LaAuGa (Imm2)

This crystal was built from LaPdGa (Imm2) by replacing Pd by Au.

Our DFT code relaxed the cell in r2SCAN, with our DFT code's soft PAW datasets, plane waves to 500 eV, Gaussian smearing of 0.1 eV. A copy was also relaxed with PBEsol (our DFT code).

Computing times, on virtual CPUs of a shared AMD EPYC server
Method | k-points | One run
r2SCAN (our DFT code) | 10×10×10 | 3.1 min on 1 CPU
PBEsol (our DFT code) | 10×10×10 | 96 s on 1 CPU
r2SCAN+SOC (our DFT code) | 10×10×10 | 2.2 min on 4 CPUs
r2SCAN-L (VASP) | 10×10×10 | not given
HSE06 (our DFT code) | 8×8×8 | 1.8 min on 8 CPUs
HISS (our DFT code) | 8×8×8 | 2.4 min on 8 CPUs
One run is the wall time to compute the 6-atom cell from scratch, at fixed geometry with those k-points, plus any analysis of its bands, orbitals and charges, which differs between methods.

The plasma energy is the unscreened one, from the bands' slopes on the Fermi surface, which was sampled on a fine grid of its own, and not on the k-mesh. It is not the plasmon's energy, which is shifted by transitions between bands. Among metals that have been measured, Drude fits to optical data mostly come within 10% of such values for simple and noble metals. They are up to about 40% lower for transition metals and their compounds, and lower still for strongly correlated ones. The mean over directions is a root mean square. Spin-orbit coupling can matter with Au: in tests on metals with 5d elements, it lowered the plasma energy by 5% typically and 17% at most. The resistivity is only the part that phonons cause in a perfect, ordered crystal, by the Boltzmann equation with harmonic phonons and no thermal expansion. In tests, half of 74 compounds measured 1.1 to 2 times r2SCAN's value, or 1.2 to 2.1 times PBEsol's, in part from their defects. A quarter measured more, carbides often several times as much, and a few about a third less than was computed. Spin-orbit coupling is left out, and can matter with Au: in tests with Ta, W, Re, Ir and Pt, leaving it out put the resistivity 4 to 36% low. The mean over directions is the inverse of the mean conductivity, and is near a polycrystal's value.

The crystal is orthorhombic (Imm2). Its primitive cell in extended XYZ format, in Å:
6
Lattice="-2.324 3.7689 3.9764 2.324 -3.7689 3.9764 2.324 3.7689 -3.9764" pbc="T T T"
Ga 0 2.331 2.257
Ga 0 5.206 2.257
Au 0 1.706 4.906
Au 2.324 2.063 0.93
La 0 0 7.794
La 2.324 0 3.384

Method | Formation energy (eV/atom) | Volume per atom (Å³) | Resistivity from phonons at 300 K (mean over directions), in μΩ cm | Drude plasma energy (mean over directions), in eV
r2SCAN | −0.909 | 23.22 | 42.7 | 2.94
PBEsol | −0.835 | 22.31 | 40.2 | 3.11

It has no band gap in r2SCAN. It has none in HSE06 or HISS either.

At 0 K, r2SCAN finds no imaginary vibration in a supercell of 384 atoms.